Computed properties of Ti2Nb4CN5 (P3m1)

Ti2Nb4CN5 was derived from Ti2W4CN5 (P3m1; itself made from WN by substitution) by replacing W by Nb.

r2SCAN: meta-GGA DFT (our DFT code), gave the structure
HSE06: hybrid DFT (our DFT code), relaxed for itself
PBEsol: plane-wave DFT (our DFT code), relaxed for itself

Computing times, on virtual CPUs of a shared Intel Xeon server
Method | k-points | One run
r2SCAN (our DFT code) | 13×13×2 | 90 s on 2 CPUs
r2SCAN (VASP) | 13×13×2 | not given
PBEsol (our DFT code) | 13×13×2 | 92 s on 2 CPUs
TM (VASP) | 13×13×2 | not given
HSE06 (our DFT code) | 12×12×2 | 2.6 min on 8 CPUs
PBEsol+DMFT (w2dynamics) | 16×16×2 | not given
One run is the wall time to compute the 12-atom cell from scratch, at fixed geometry with those k-points, plus any analysis of its bands, orbitals and charges, which differs between methods. DMFT's k-points and times are for primitive cells, which can have fewer atoms, and one run covers its bands and all the iterations of its loop.

r2SCAN tends to overstate a metal's moments. The formation energy's elemental references include diamond-cubic C. HSE06 tends to make a metal's bands too wide and its moments too large, so a GGA is often nearer to measurement. The density of states is a broadened average over interpolated bands, and can be 20% or more from the value at the Fermi level itself. The spins were started parallel, and another order may lie lower.

Formation energy (eV/atom): r2SCAN gives −1.236, HSE06 gives −1.180, PBEsol gives −1.213
Spin moment per atom (μB): r2SCAN gives 0.13, HSE06 gives 0.12, PBEsol gives 0.05
Volume per atom (Å³): r2SCAN gives 10.64, HSE06 gives 10.46, PBEsol gives 10.42
Density of states within 0.4 eV of E_F (states/eV per atom): r2SCAN gives 0.33, HSE06 gives 0.23, PBEsol gives 0.46

It has no band gap in r2SCAN, and the states at the Fermi level are mainly Nb d and Ti d. It has none in HSE06 either. Dynamical mean-field theory (PBEsol+DMFT in w2dynamics; U = 3.1 eV and J = 0.48 eV on Nb d; U = 4.6 eV and J = 0.57 eV on Ti d; a static U of 6 eV on N p) describes the paramagnet at 600 K. Such results depend on U and J, and some true Mott insulators stay metals. The paramagnet is a Fermi liquid. It has a mass enhancement of 1.2 and no large unscreened d moment.

At 0 K, the machine-learned potential PET-OMat-S finds no imaginary vibration in a supercell of 48 atoms.

The crystal is trigonal (P3m1). Its primitive cell in POSCAR format:
Ti2Nb4CN5
1.0
2.955 0 0
-1.4775 2.5591 0
0 0 16.8895
C N Ti Nb
1 5 2 4
Direct
0 0 0.3326
0 0 0.0009
0 0 0.1681
0 0 0.503
0 0 0.6638
0 0 0.8318
0.3333 0.6667 0.2529
0.3333 0.6667 0.5811
0.3333 0.6667 0.0869
0.3333 0.6667 0.4161
0.3333 0.6667 0.7463
0.3333 0.6667 0.9165